Relaxed structures: ScB2

In ScB2, every B atom was replaced by C or P. Each began in the structure of ScB2, and the atoms and the lattice relaxed within its symmetry.

ScB2 (P6/mmm), relaxed in revPBE (GPAW):
{"group": "P6/mmm", "cell": {"a": 3.157, "c": 3.537}, "sites": [["B", "2d", "1/3", "2/3", 0.5], ["Sc", "1a", 0, 0, 0]]}

ScB2 (P6/mmm), relaxed in SCAN (VASP):
{"group": "P6/mmm", "cell": {"a": 3.134, "c": 3.522}, "sites": [["B", "2d", "1/3", "2/3", 0.5], ["Sc", "1a", 0, 0, 0]]}

ScC2 (P6/mmm), unstable to distortion according to a learned potential, relaxed in r2SCAN (VASP):
{"group": "P6/mmm", "cell": {"a": 2.768, "c": 3.81}, "sites": [["C", "2d", "1/3", "2/3", 0.5], ["Sc", "1a", 0, 0, 0]]}

ScC2 (P6/mmm), unstable to distortion according to a learned potential, relaxed in revPBE (GPAW):
{"group": "P6/mmm", "cell": {"a": 2.787, "c": 3.801}, "sites": [["C", "2d", "1/3", "2/3", 0.5], ["Sc", "1a", 0, 0, 0]]}

ScC2 (P6/mmm), unstable to distortion according to a learned potential, relaxed in SCAN (VASP):
{"group": "P6/mmm", "cell": {"a": 2.758, "c": 3.837}, "sites": [["C", "2d", "1/3", "2/3", 0.5], ["Sc", "1a", 0, 0, 0]]}

ScC2 (P6/mmm), unstable to distortion according to a learned potential, relaxed in PBE (SIESTA):
{"group": "P6/mmm", "cell": {"a": 2.789, "c": 3.784}, "sites": [["C", "2d", "1/3", "2/3", 0.5], ["Sc", "1a", 0, 0, 0]]}

ScP2 (P6/mmm), unstable to distortion according to a learned potential, relaxed in r2SCAN (VASP):
{"group": "P6/mmm", "cell": {"a": 4.05, "c": 3.519}, "sites": [["P", "2d", "1/3", "2/3", 0.5], ["Sc", "1a", 0, 0, 0]]}

ScP2 (P6/mmm), unstable to distortion according to a learned potential, relaxed in revPBE (GPAW):
{"group": "P6/mmm", "cell": {"a": 4.1, "c": 3.515}, "sites": [["P", "2d", "1/3", "2/3", 0.5], ["Sc", "1a", 0, 0, 0]]}

ScP2 (P6/mmm), unstable to distortion according to a learned potential, relaxed in SCAN (VASP):
{"group": "P6/mmm", "cell": {"a": 4.083, "c": 3.489}, "sites": [["P", "2d", "1/3", "2/3", 0.5], ["Sc", "1a", 0, 0, 0]]}

ScC2 (P6/mmm), held on the lattice of ScB2, relaxed in r2SCAN (VASP):
{"group": "P6/mmm", "cell": {"a": 3.147, "c": 3.533}, "sites": [["C", "2d", "1/3", "2/3", 0.5], ["Sc", "1a", 0, 0, 0]]}

ScC2 (P6/mmm), held on the lattice of ScB2, relaxed in revPBE (GPAW):
{"group": "P6/mmm", "cell": {"a": 3.157, "c": 3.537}, "sites": [["C", "2d", "1/3", "2/3", 0.5], ["Sc", "1a", 0, 0, 0]]}

ScC2 (P6/mmm), held on the lattice of ScB2, relaxed in SCAN (VASP):
{"group": "P6/mmm", "cell": {"a": 3.134, "c": 3.522}, "sites": [["C", "2d", "1/3", "2/3", 0.5], ["Sc", "1a", 0, 0, 0]]}
